Relaxed structures: Mg2Ge2N3Cl3

Biaxial strain was applied to Mg2Ge2N3Cl3 in the (10-10) plane. Positive strain is tensile. Indices refer to the conventional cell of the ordered crystal (R3). The atoms and the rest of the lattice relaxed, so that the only stress is the imposed one.

Mg2Ge2N3Cl3 (R3), relaxed in PBEsol (GPAW):
{"group": "R3", "cell": {"a": 5.509, "c": 17.266}, "sites": [["Cl", "9b", 0.0204, 0.3393, 0.4077], ["Ge", "3a", 0, 0, 0.3122], ["Ge", "3a", 0, 0, 0.9272], ["Mg", "3a", 0, 0, 0.1621], ["Mg", "3a", 0, 0, 0.6158], ["N", "9b", 0.0491, 0.6937, 0.9199]]}

Mg2Ge2N3Cl3 (R3), +1.2% biaxial strain in the (10-10) plane, relaxed in PBEsol (GPAW):
10
Lattice="5.8232 2.7881 1.573 5.8232 -2.7876 1.5721 5.8301 -0.0005 -3.1705" pbc="T T T"
N 10.259 0.939 -1.829
Cl 7.117 -0.978 -1.527
Cl 7.096 1.855 -0.091
Mg 2.835 0.014 -0.01
Ge 5.446 -0.017 -0.005
Mg 10.776 -0.019 -0.013
Ge 16.22 -0.017 -0.031
N 10.261 -2.081 0.085
Cl 7.117 -0.818 1.601
N 10.256 1.123 1.693

Mg2Ge2N3Cl3 (R3), +2.4% biaxial strain in the (10-10) plane, relaxed in PBEsol (GPAW):
10
Lattice="5.8916 2.8209 1.5617 5.8916 -2.821 1.5619 5.9004 0.0001 -3.1556" pbc="T T T"
N 10.385 0.944 -1.824
Cl 7.198 -0.959 -1.52
Cl 7.157 1.903 -0.074
Mg 2.867 0.038 -0.019
Ge 5.496 -0.041 -0.007
Mg 10.919 -0.041 -0.019
Ge 16.431 -0.037 -0.047
N 10.392 -2.121 0.077
Cl 7.186 -0.808 1.597
N 10.386 1.124 1.676

Mg2Ge2N3Cl3 (R3), +3.6% biaxial strain in the (10-10) plane, relaxed in PBEsol (GPAW):
10
Lattice="5.9679 2.8509 1.5756 5.9679 -2.8571 1.5869 5.9547 0.0064 -3.1123" pbc="T T T"
N 10.499 0.939 -1.776
Cl 7.288 -0.92 -1.455
Ge 5.532 -0.089 0.005
Mg 11.065 -0.08 0.017
Ge 16.654 -0.071 0.011
Mg 2.881 0.107 -0.02
Cl 7.229 1.974 -0.003
N 10.526 -2.176 0.121
Cl 7.246 -0.782 1.647
N 10.533 1.098 1.704

Mg2Ge2N3Cl3 (R3), +3.6% biaxial strain in the (10-10) plane, other dimensions held, relaxed in PBEsol (GPAW):
10
Lattice="5.9637 2.854 1.5905 5.9637 -2.854 1.5905 5.9637 0 -3.181" pbc="T T T"
N 10.512 0.948 -1.834
Cl 7.271 -0.94 -1.52
Ge 5.531 -0.067 0
Mg 11.066 -0.058 -0.002
Ge 16.651 -0.055 -0.018
Mg 2.873 0.079 -0.026
Cl 7.243 1.948 -0.047
N 10.524 -2.17 0.093
Cl 7.25 -0.795 1.631
N 10.534 1.111 1.723
